Relaxed structures from a DFT study of Mg on Sn's site in SnO (P4/nmm)

They can include metastable forms and reference structures, such as a clean host or a free molecule. Learned potentials proposed many of the starting structures, and made any amorphous part.

A periodic cell (MgO24Sn23), relaxed in r2SCAN+rVV10:
48
Lattice="7.5891 -3.7946 4.7668 3.7946 7.5891 -4.7668 -3.7946 7.5891 4.7668" pbc="T T T"
Sn 2.866 2.846 -1.155
Sn 2.867 6.676 -1.117
Sn 6.617 6.678 -1.113
Sn 2.851 10.408 -1.113
O 0.967 2.868 -0.024
O 4.753 2.856 0.011
O 8.517 2.851 0.036
O 2.878 4.764 -0.023
O 6.639 4.775 -0.01
O 10.415 4.75 0.007
O 0.967 6.644 -0.006
O 0.945 10.438 0.003
O 0.948 14.213 -0.019
O 4.741 6.663 0.069
O 2.849 8.543 0.073
O 6.633 8.546 0.084
O 4.738 10.422 0.057
Mg 0.959 0.952 0.577
Sn 0.971 4.72 1.134
Sn 0.953 12.364 1.148
Sn 4.726 0.95 1.154
Sn 4.754 4.745 1.164
Sn 8.556 4.764 1.158
Sn 0.931 8.537 1.177
Sn 4.743 8.549 1.242
Sn 6.634 -0.94 3.621
Sn 2.812 2.8 3.632
Sn 6.651 2.84 3.601
Sn -0.935 6.631 3.617
Sn 2.837 6.639 3.614
Sn 6.629 6.641 3.632
Sn 2.846 10.437 3.627
Sn 6.616 10.43 3.644
O 4.726 2.83 4.733
O 2.836 4.705 4.733
O 4.724 -0.912 4.765
O 6.654 0.958 4.77
O -0.927 4.721 4.763
O 6.63 4.732 4.77
O 0.961 6.63 4.778
O 4.724 6.628 4.788
O -0.916 8.535 4.751
O 2.845 8.534 4.773
O 6.621 8.532 4.79
Sn 4.763 0.967 5.934
Sn 0.961 4.743 5.928
Sn 4.729 4.723 5.905
Sn 4.725 8.534 5.939

A periodic cell (MgO50Sn49), relaxed in r2SCAN+rVV10:
100
Lattice="0 -11.3837 4.7668 -7.5891 3.7946 9.5336 -11.3837 3.7946 -4.7668" pbc="T T T"
Sn -12.323 -0.948 -1.16
Sn -8.536 -0.945 -1.156
Sn -12.299 2.871 -1.127
Sn -8.562 2.874 -1.125
O -10.43 -4.724 -0.018
O -12.335 -2.837 0.007
O -8.526 -2.834 0.006
O -4.743 -2.839 0.019
O -10.43 -0.952 -0.002
O -2.851 -0.953 0.017
O -6.642 -0.934 0.013
O -12.314 0.968 -0.014
O -8.543 0.971 -0.012
O -4.74 0.962 0.008
O -14.211 2.851 -0.022
O -10.431 2.855 0.069
Mg -10.432 -6.641 0.548
Sn -6.671 -6.643 1.146
Sn -10.429 -2.875 1.149
Sn -14.219 0.958 1.149
Sn -6.639 -2.836 1.159
Sn -2.848 -2.846 1.169
Sn -10.429 0.933 1.169
Sn -6.638 0.965 1.151
Sn -2.816 0.956 1.157
Sn -14.241 4.735 1.169
Sn -4.736 -8.533 3.614
Sn -0.958 -8.526 3.621
Sn -12.308 -4.777 3.642
Sn -8.567 -4.774 3.648
Sn -4.736 -4.741 3.617
Sn -12.332 -0.952 3.607
Sn -8.542 -0.95 3.605
Sn -4.748 -0.95 3.613
Sn -16.126 2.843 3.629
Sn -12.329 2.844 3.626
Sn -8.538 2.849 3.627
O -6.656 -4.751 4.749
O -0.967 -10.435 4.755
O -6.653 -8.522 4.752
O -2.848 -8.524 4.777
O -12.324 -6.646 4.838
O -8.545 -6.643 4.838
O -4.735 -6.631 4.774
O -14.213 -4.761 4.754
O -10.439 -4.759 4.835
O -2.833 -4.734 4.775
O -12.323 -2.869 4.75
O -8.551 -2.866 4.75
O -4.741 -2.844 4.776
O -14.219 -0.955 4.777
O -10.436 -0.951 4.764
O -6.653 -0.955 4.771
O -16.121 0.948 4.784
O -12.327 0.945 4.77
O -8.539 0.947 4.77
O -4.75 0.94 4.772
O -14.222 2.842 4.778
O -10.432 2.843 4.782
O -6.642 2.845 4.777
O -16.116 4.733 4.78
O -12.328 4.735 4.787
O -18.025 6.62 4.75
Sn -6.628 -6.635 5.933
Sn -2.84 -6.632 5.928
Sn -14.221 -2.858 5.917
Sn -6.648 -2.853 5.911
Sn -10.437 -2.839 5.931
Sn -14.219 0.946 5.933
Sn -10.434 0.945 5.93
Sn -6.646 0.944 5.931
Sn -14.226 4.736 5.932
Sn -18.02 4.775 5.926
Sn -10.434 -6.644 6.005
Sn -4.745 -8.545 8.381
Sn -16.113 -4.76 8.391
Sn -12.332 -4.746 8.403
Sn -8.536 -4.741 8.402
Sn -4.738 -4.741 8.397
Sn -16.108 -0.936 8.394
Sn -12.336 -0.947 8.4
Sn -8.535 -0.946 8.395
Sn -8.551 2.833 8.386
Sn -12.33 2.853 8.398
O -4.737 -6.648 9.541
O -14.222 -4.76 9.547
O -6.635 -4.743 9.55
O -16.106 -2.85 9.514
O -12.338 -2.847 9.541
O -8.536 -2.843 9.549
O -10.438 -0.945 9.547
O -6.639 -0.941 9.545
O -8.536 -6.639 9.555
O -10.434 -4.743 9.552
O -14.223 -0.936 9.552
O -8.547 0.945 9.55
Sn -10.433 -6.643 10.708
Sn -6.634 -6.643 10.694
Sn -10.442 -2.843 10.699
Sn -6.637 -2.837 10.703

A periodic cell (MgO24Sn23), relaxed in HSE06:
48
Lattice="7.5891 -3.7946 4.7668 3.7946 7.5891 -4.7668 -3.7946 7.5891 4.7668" pbc="T T T"
Sn 2.867 2.847 -1.141
Sn 2.868 6.677 -1.102
Sn 6.618 6.68 -1.099
Sn 2.852 10.409 -1.099
O 0.968 2.867 -0.024
O 4.754 2.855 0.011
O 8.518 2.851 0.037
O 2.877 4.765 -0.023
O 6.638 4.776 -0.011
O 10.414 4.751 0.007
O 0.968 6.643 -0.006
O 0.946 10.437 0.003
O 0.949 14.212 -0.018
O 4.742 6.662 0.069
O 2.847 8.544 0.073
O 6.632 8.547 0.083
O 4.739 10.421 0.057
Mg 0.958 0.951 0.562
Sn 4.724 0.949 1.139
Sn 0.969 4.72 1.119
Sn 4.753 4.743 1.15
Sn 8.555 4.763 1.143
Sn 0.952 12.363 1.133
Sn 0.93 8.536 1.162
Sn 4.742 8.548 1.227
Sn 6.635 -0.939 3.635
Sn 2.813 2.801 3.646
Sn 6.652 2.841 3.615
Sn -0.934 6.631 3.632
Sn 2.838 6.64 3.628
Sn 6.629 6.641 3.646
Sn 2.847 10.438 3.642
Sn 6.617 10.43 3.658
O 4.727 2.829 4.733
O 2.835 4.706 4.732
O 4.725 -0.913 4.765
O 6.653 0.959 4.77
O -0.929 4.721 4.763
O 6.629 4.733 4.77
O 0.962 6.629 4.779
O 4.725 6.627 4.788
O -0.917 8.536 4.75
O 2.844 8.535 4.773
O 6.62 8.533 4.79
Sn 4.762 0.965 5.92
Sn 0.96 4.742 5.914
Sn 4.728 4.723 5.891
Sn 4.724 8.533 5.925

A periodic cell (MgO24Sn23), relaxed in DD-RSH-CAM:
48
Lattice="7.5891 -3.7946 4.7668 3.7946 7.5891 -4.7668 -3.7946 7.5891 4.7668" pbc="T T T"
Sn 2.867 2.847 -1.124
Sn 2.868 6.677 -1.085
Sn 6.619 6.68 -1.082
Sn 2.853 10.409 -1.081
O 0.968 2.867 -0.024
O 4.754 2.855 0.011
O 8.519 2.851 0.037
O 2.877 4.765 -0.023
O 6.638 4.776 -0.011
O 10.414 4.751 0.007
O 0.968 6.643 -0.006
O 0.946 10.437 0.003
O 0.949 14.212 -0.018
O 4.742 6.662 0.069
O 2.847 8.544 0.073
O 6.632 8.547 0.084
O 4.74 10.421 0.057
Mg 0.958 0.951 0.545
Sn 4.724 0.949 1.122
Sn 0.969 4.72 1.102
Sn 4.753 4.743 1.132
Sn 8.555 4.763 1.126
Sn 0.93 8.537 1.145
Sn 0.952 12.363 1.116
Sn 4.741 8.549 1.21
Sn 6.652 2.841 3.633
Sn -0.933 6.631 3.649
Sn 2.838 6.64 3.646
Sn 6.636 -0.939 3.652
Sn 2.813 2.801 3.663
Sn 6.63 6.641 3.663
Sn 2.847 10.438 3.659
Sn 6.617 10.43 3.676
O 4.727 2.829 4.733
O 2.835 4.706 4.732
O 4.725 -0.913 4.765
O 6.653 0.959 4.771
O -0.929 4.721 4.763
O 6.629 4.733 4.77
O 0.962 6.629 4.779
O 4.725 6.627 4.788
O -0.917 8.536 4.75
O 2.843 8.535 4.773
O 6.62 8.532 4.79
Sn 4.762 0.966 5.902
Sn 0.96 4.742 5.897
Sn 4.728 4.723 5.873
Sn 4.723 8.533 5.907
